Relaxed structures: MnNiP

One point defect at a time was put into MnNiP: P vacancy (next to 3 Mn and 6 Ni); Ni vacancy. The perfect cell has 27 atoms. Its lattice was held, and the atoms relaxed.

A neutral P vacancy (next to 3 Mn and 6 Ni) in MnNiP (P-62m), 27-atom cell, spin-polarized, relaxed in PBEsol:
{"group": "R3m", "cell": {"a": 10.01, "c": 10.204}, "sites": [["Mn", "9b", 0.0631, 0.5316, 0.9991], ["Mn", "9b", 0.0663, 0.5331, 0.3331], ["Mn", "9b", 0.0786, 0.5393, 0.6681], ["Ni", "9b", 0.1681, 0.084, 0.8366], ["Ni", "9b", 0.1711, 0.0856, 0.4975], ["Ni", "9b", 0.1719, 0.0859, 0.1663], ["P", "3a", 0, 0, 0.3285], ["P", "3a", 0, 0, 0.6698], ["P", "18c", 0.0025, 0.3353, 0.4999]]}

A neutral Ni vacancy in MnNiP (P-62m), 27-atom cell, spin-polarized, relaxed in PBEsol:
26
Lattice="5.7793 0 3.4014 -2.8897 5.005 3.4014 -2.8897 -5.005 3.4014" pbc="T T T"
P 0.044 0 0.038
Ni -0.735 -1.273 1.694
Ni -0.735 1.273 1.694
Mn 3.42 0 3.348
Mn -1.714 -3.029 3.42
Mn 1.203 -1.97 3.376
Mn -2.304 0 3.404
P 0.053 0 3.357
Mn 1.203 1.97 3.376
Mn -1.714 3.029 3.42
Ni 2.132 -3.719 5.123
P -0.079 -3.428 5.095
P -2.88 -1.683 5.11
P 2.888 -1.673 5.105
Ni -0.726 -1.297 5.087
Ni -4.286 0 5.103
Ni 1.484 0 5.106
Ni -0.726 1.297 5.087
P -2.88 1.683 5.11
P 2.888 1.673 5.105
P -0.079 3.428 5.095
Ni 2.132 3.719 5.123
Mn 1.149 -1.995 6.804
P -0.028 0 6.807
Mn 1.149 1.995 6.804
Mn -2.35 0 6.855
